Monoclinic Mg3Zn3GeSe8 from first principles

Mg3Zn3GeSe8 was built from Mg6GeO8 (Fm-3m) by replacing 50% of the Mg by Zn in an ordered pattern, then replacing O by Se.

We optimised the atoms and lattice with plane-wave r2SCAN in our DFT code, keeping the symmetry. For comparison we relaxed it with PBEsol (our DFT code) and the machine-learned potential SevenNet-0.

Computing times, on virtual CPUs of a shared AMD EPYC server
Method | k-points | One run
r2SCAN (our DFT code) | 6×6×6 | 1.9 min on 2 CPUs
r2SCAN (GPAW) | 6×6×6 | not given
PBEsol (our DFT code) | 6×6×6 | 84 s on 2 CPUs
r2SCAN-L (VASP) | 6×6×6 | not given
r2SCAN (our DFT code, second run) | 6×6×6 | 74 s on 2 CPUs
SevenNet-0 | n/a | under 1 s on 1 CPU
One run is the wall time to compute the 15-atom cell from scratch, at fixed geometry with those k-points, plus any analysis of its bands, orbitals and charges, which differs between methods.

A machine-learned potential finds that this structure, once disturbed, distorts and gains at least 30 meV per atom. The density of states is a broadened average over interpolated bands, and can be 20% or more from the value at the Fermi level itself.

The crystal is monoclinic (C2/m). Its primitive cell in POSCAR format:
Mg3Zn3GeSe8
1.0
0.0249 5.3817 5.3698
5.415 0 5.3948
5.3901 5.3817 0.025
Se Zn Mg Ge
8 3 3 1
Direct
0.2523 0.2477 0.2523
0.7477 0.7523 0.7477
0.7574 0.2377 0.2426
0.2426 0.7623 0.7574
0.239 0.761 0.239
0.761 0.239 0.761
0.2419 0.2341 0.7581
0.7581 0.7659 0.2419
0.5 0 0
0.5 0 0.5
0 0.5 0.5
0 0.5 0
0.5 0.5 0
0 0 0.5
0 0 0

Formation energy (eV/atom): r2SCAN gives −0.814, PBEsol gives −0.681, SevenNet-0 gives −0.688
Volume per atom (Å³): r2SCAN gives 20.77, PBEsol gives 20.35, SevenNet-0 gives 21.27
Density of states within 0.4 eV of E_F (states/eV per atom): r2SCAN gives 0.23, PBEsol gives 0.29
Highest phonon at Γ (cm⁻¹): PBEsol gives 296, SevenNet-0 gives 266

It has no band gap in r2SCAN, and the states at the Fermi level are mainly Se p.

At 0 K, PBEsol finds it unstable, with imaginary vibration at the zone centre (down to 81i cm⁻¹).